Relaxed structures: MnAl

In MnAl, the spins of the Mn atoms were started parallel, alternating in sign from one plane of Mn to the next, or absent. Indices refer to the conventional cell of the ordered crystal (Imma). On the cubic axes of the simpler crystal in which Al and Mn aren't told apart, (010) is of the type {110}, (100) is of the type {100} and (110) is of the type {211}. The atoms, the lattice and the sizes of the moments relaxed in each state.

MnAl (Imma), spins ferromagnetic, relaxed in PBEsol:
{"group": "Imma", "cell": {"a": 2.864, "b": 4.111, "c": 16.649}, "sites": [["Al", "4e", 0, 0.25, 0.3186], ["Al", "4e", 0, 0.25, 0.5695], ["Mn", "4e", 0, 0.25, 0.056], ["Mn", "4e", 0, 0.25, 0.8046]]}

MnAl (Imma), no spin, relaxed in PBEsol:
{"group": "Imma", "cell": {"a": 2.902, "b": 4.066, "c": 16.377}, "sites": [["Al", "4e", 0, 0.25, 0.3214], ["Al", "4e", 0, 0.25, 0.5691], ["Mn", "4e", 0, 0.25, 0.0518], ["Mn", "4e", 0, 0.25, 0.8021]]}

MnAl (Imma), no spin, relaxed in r2SCAN:
{"group": "Imma", "cell": {"a": 2.926, "b": 4.066, "c": 16.331}, "sites": [["Al", "4e", 0, 0.25, 0.3216], ["Al", "4e", 0, 0.25, 0.569], ["Mn", "4e", 0, 0.25, 0.052], ["Mn", "4e", 0, 0.25, 0.8015]]}
